Relaxed structures: MoAg

In MoAg, every Mo atom was replaced by Nb or W. Each began in the structure of MoAg, and the atoms and the lattice relaxed within its symmetry.

NbAg (Cmmm), unstable to distortion according to a learned potential, relaxed in PBEsol (Quantum ESPRESSO) (doubtful):
{"group": "Cmmm", "cell": {"a": 3.719, "b": 4.013, "c": 4.509}, "sites": [["Ag", "2c", 0, 0.5, 0.5], ["Nb", "2a", 0, 0, 0]]}

WAg (Cmmm), unstable to distortion according to a learned potential, relaxed in PBEsol (Quantum ESPRESSO) (doubtful):
{"group": "Cmmm", "cell": {"a": 3.241, "b": 4.198, "c": 4.697}, "sites": [["Ag", "2c", 0, 0.5, 0.5], ["W", "2a", 0, 0, 0]]}

NbAg (Cmmm), held on the lattice of MoAg, relaxed in PBEsol (Quantum ESPRESSO):
{"group": "Cmmm", "cell": {"a": 3.716, "b": 3.743, "c": 4.512}, "sites": [["Ag", "2c", 0, 0.5, 0.5], ["Nb", "2a", 0, 0, 0]]}
